La3TiAl2O9 (P4/mmm)

This crystal was derived from La3FeAl2O9 (P4/mmm; itself made from LaAlO3 by substitution) by replacing Fe by Ti.

How was it computed?
The geometry is from PBE (Quantum ESPRESSO, 40 Ry cutoff) under symmetry constraints. Values from the machine-learned potential MACE-MPA-0 follow a separate relaxation.

Computing times, on virtual CPUs of a shared server
Method | k-points | One run
PBE (Quantum ESPRESSO) | 9×9×3 | 4 min on 8 CPUs
MACE-MPA-0 | n/a | under 1 s on 1 CPU
One run is the wall time to compute the 15-atom cell from scratch, at fixed geometry with those k-points, plus any analysis of its bands, orbitals and charges, which differs between methods.

The density of states is a broadened average over interpolated bands, and can be 20% or more from the value at the Fermi level itself. PBE often misses the gap of magnetic compounds like this one. The spins were started parallel, and another order may lie lower. The k-mesh alone can make changes of about 3% in the density of states, so its trend here is hardly resolved.

Where are the atoms?
Tetragonal, P4/mmm (No. 123), with a = 3.869 Å, c = 11.616 Å
O 4i (0, 1/2, 0.3369), 2g (0, 0, 0.1757), 2f (0, 1/2, 0), 1b (0, 0, 1/2)
Al 2g (0, 0, 0.3378)
Ti 1a (0, 0, 0)
La 2h (1/2, 1/2, 0.1733), 1d (1/2, 1/2, 1/2)

What does the calculation predict?
Property | PBE | MACE-MPA-0
Formation energy (eV/atom) | −3.219 | n/a
Spin moment per atom (μB) | 0.05 | n/a
Volume per atom (Å³) | 11.59 | 11.52
Bulk modulus (GPa) | n/a | 199
Density of states within 0.4 eV of E_F (states/eV per atom) | 0.19 | n/a

It has no band gap in PBE.

What is known of its stability?
At 0 K, MACE-MPA-0 finds it unstable, with imaginary vibration in a supercell of 60 atoms (down to 163i cm⁻¹).